Relaxed structures: Pb2HfTiO6

One point defect at a time was put into Pb2HfTiO6: O vacancy (next to 1 Ti); O vacancy (next to 1 Hf); H interstitial. The perfect cell has 30 atoms. Its lattice was held, and the atoms relaxed.

Pb2HfTiO6 (I4mm), relaxed in PBE:
{"group": "I4mm", "cell": {"a": 5.697, "c": 8.543}, "sites": [["Hf", "2a", 0, 0, 0.2673], ["O", "2a", 0, 0, 0.0407], ["O", "2a", 0, 0, 0.5572], ["O", "8c", 0.2438, 0.2438, 0.8069], ["Pb", "4b", 0, 0.5, 0.4911], ["Ti", "2a", 0, 0, 0.7691]]}

A neutral O vacancy (next to 1 Ti) in Pb2HfTiO6 (I4mm), 30-atom cell, relaxed in PBE:
29
Lattice="0 5.697 0 5.697 0 0 2.8485 -2.8485 -12.8152" pbc="T T T"
O 5.696 -0.003 -12.462
O 2.848 2.846 -12.538
Ti 5.696 -0.003 -10.563
Hf 2.848 2.846 -10.598
O 6.874 -1.59 -10.361
O 4.109 -1.18 -10.361
O 7.283 1.175 -10.361
O 4.519 1.584 -10.361
Pb 2.848 -0.003 -8.545
Pb 5.696 2.846 -8.545
O 5.696 -0.003 -8.208
Hf 5.696 -0.003 -6.232
O 1.475 1.447 -5.892
O 4.247 1.473 -5.892
Ti 2.848 2.846 -5.859
O 1.448 4.219 -5.892
O 4.221 4.245 -5.892
Pb 2.848 -0.003 -4.237
Pb 5.696 2.846 -4.237
O 2.848 2.846 -3.924
O 5.696 -0.003 -3.831
Ti 5.696 -0.003 -1.992
Hf 2.848 2.846 -1.858
O 1.409 1.357 -1.714
O 4.336 1.407 -1.714
O 1.359 4.284 -1.714
O 4.286 4.334 -1.714
Pb 2.848 -0.003 -0.01
Pb 5.696 2.846 -0.01

A neutral O vacancy (next to 1 Hf) in Pb2HfTiO6 (I4mm), 30-atom cell, relaxed in PBE:
29
Lattice="0 5.697 0 5.697 0 0 2.8485 -2.8485 -12.8152" pbc="T T T"
Pb 8.518 0.45 -12.701
Pb 5.233 2.866 -12.703
O 5.633 0.047 -12.33
Ti 5.657 0.029 -10.488
Hf 2.818 2.866 -10.274
O 4.345 -1.443 -10.187
O 7.096 -1.413 -10.24
O 7.134 1.336 -10.198
O 4.333 1.359 -10.113
Pb 2.677 0.057 -8.478
Pb 5.621 3.008 -8.474
O 5.812 -0.114 -8.187
O 2.863 2.816 -8.115
Hf 5.678 0.007 -6.208
Ti 2.804 2.882 -6.195
O 1.501 1.429 -5.965
O 4.227 1.408 -5.956
O 4.317 4.131 -5.994
O 1.527 4.226 -5.978
Pb 2.768 0.189 -4.226
Pb 5.495 2.909 -4.222
O 5.745 -0.075 -3.943
O 2.934 2.773 -3.925
Ti 5.64 0.043 -2.115
Hf 2.856 2.831 -1.917
O 1.453 1.272 -1.765
O 4.36 1.331 -1.843
O 4.41 4.237 -1.751
O 1.416 4.267 -1.709

A neutral H interstitial in Pb2HfTiO6 (I4mm), 30-atom cell, spin-polarized, relaxed in PBE:
31
Lattice="0 5.697 0 5.697 0 0 2.8485 -2.8485 -12.8152" pbc="T T T"
O 2.832 -2.774 -12.498
O 5.607 0.002 -12.372
Hf 2.781 2.873 -10.553
Ti 5.627 0.021 -10.488
O 7.023 1.418 -10.255
O 4.242 -1.363 -10.186
O 7.028 -1.358 -10.219
O 4.247 1.423 -10.219
Pb 2.755 0.024 -8.668
Pb 5.629 2.847 -8.668
O 5.696 0.091 -8.194
O 2.749 2.841 -8.197
Ti 2.784 2.876 -6.417
Hf 5.662 0.057 -6.243
O 4.181 4.273 -5.959
O 4.185 1.514 -5.94
O 1.422 4.277 -5.94
O 1.431 1.523 -5.786
Pb 2.787 -0.173 -4.36
Pb 5.432 2.879 -4.36
H 2.192 2.284 -4.256
O 5.598 -0.007 -3.813
O 2.814 2.906 -3.813
Ti 5.609 0.004 -1.982
O 1.315 1.407 -1.682
Hf 2.765 2.857 -1.709
O 4.227 4.319 -1.656
O 4.241 1.407 -1.628
O 1.315 4.333 -1.628
Pb 2.704 0 -0.035
Pb 5.605 2.796 -0.035
